Relaxed structures: TaC

Films of TaC with (11-20) faces were cut to different thicknesses. Each has the bulk's composition, and bare surfaces. The in-plane lattice was held at the bulk's, and all atoms relaxed.

The (11-20) surface of TaC (P63/mmc), 3.7 Å film, relaxed in PBE (Quantum ESPRESSO):
8
Lattice="4.4182 0 0 0 6.4263 0 0 0 14.8566" pbc="T T F"
C 2.463 1.128 6.474
C 0.254 5.298 6.474
Ta 0.254 0.982 6.663
Ta 2.463 5.444 6.663
Ta 2.463 2.231 8.194
Ta 0.254 4.196 8.194
C 0.254 2.085 8.383
C 2.463 4.342 8.383

The (11-20) surface of TaC (P63/mmc), 5.6 Å film, relaxed in PBE (Quantum ESPRESSO):
12
Lattice="4.4182 0 0 0 6.4263 0 0 0 16.7132" pbc="T T F"
C 2.463 1.137 6.469
C 0.254 5.289 6.469
Ta 0.254 0.933 6.686
Ta 2.463 5.493 6.686
Ta 2.463 2.14 8.357
C 0.254 2.184 8.357
C 2.463 4.242 8.357
Ta 0.254 4.286 8.357
Ta 0.254 0.933 10.027
Ta 2.463 5.493 10.027
C 2.463 1.137 10.245
C 0.254 5.289 10.245

The (11-20) surface of TaC (P63/mmc), 7.4 Å film, relaxed in PBE (Quantum ESPRESSO):
16
Lattice="4.4182 0 0 0 6.4263 0 0 0 18.5698" pbc="T T F"
C 2.463 1.129 6.444
C 0.254 5.298 6.444
Ta 0.254 0.953 6.631
Ta 2.463 5.473 6.631
Ta 2.463 2.141 8.329
Ta 0.254 4.285 8.329
C 0.254 2.131 8.362
C 2.463 4.295 8.362
Ta 0.254 1.072 10.241
C 2.463 1.082 10.208
C 0.254 5.344 10.208
Ta 2.463 5.355 10.241
Ta 2.463 2.26 11.939
Ta 0.254 4.166 11.939
C 0.254 2.085 12.126
C 2.463 4.342 12.126
